Relaxed structures: Sr2HfSnO6

Biaxial strain was applied to Sr2HfSnO6 in the (001) plane. Positive strain is tensile. The atoms and the rest of the lattice relaxed, so that the only stress is the imposed one.

Sr2HfSnO6 (I4/m), -0.5% biaxial strain in the (001) plane, relaxed in PBEsol (VASP):
{"group": "I4/m", "cell": {"a": 5.67, "c": 8.246}, "sites": [["Hf", "2b", 0, 0, 0.5], ["O", "4e", 0, 0, 0.2505], ["O", "8h", 0.1958, 0.3042, 0.5], ["Sn", "2a", 0, 0, 0], ["Sr", "4d", 0, 0.5, 0.25]]}

Sr2HfSnO6 (I4/m), -1.5% biaxial strain in the (001) plane, other dimensions held, relaxed in PBEsol (VASP):
{"group": "I4/m", "cell": {"a": 5.613, "c": 8.221}, "sites": [["Hf", "2b", 0, 0, 0.5], ["O", "4e", 0, 0, 0.2505], ["O", "8h", 0.1929, 0.6932, 0], ["Sn", "2a", 0, 0, 0], ["Sr", "4d", 0, 0.5, 0.25]]}
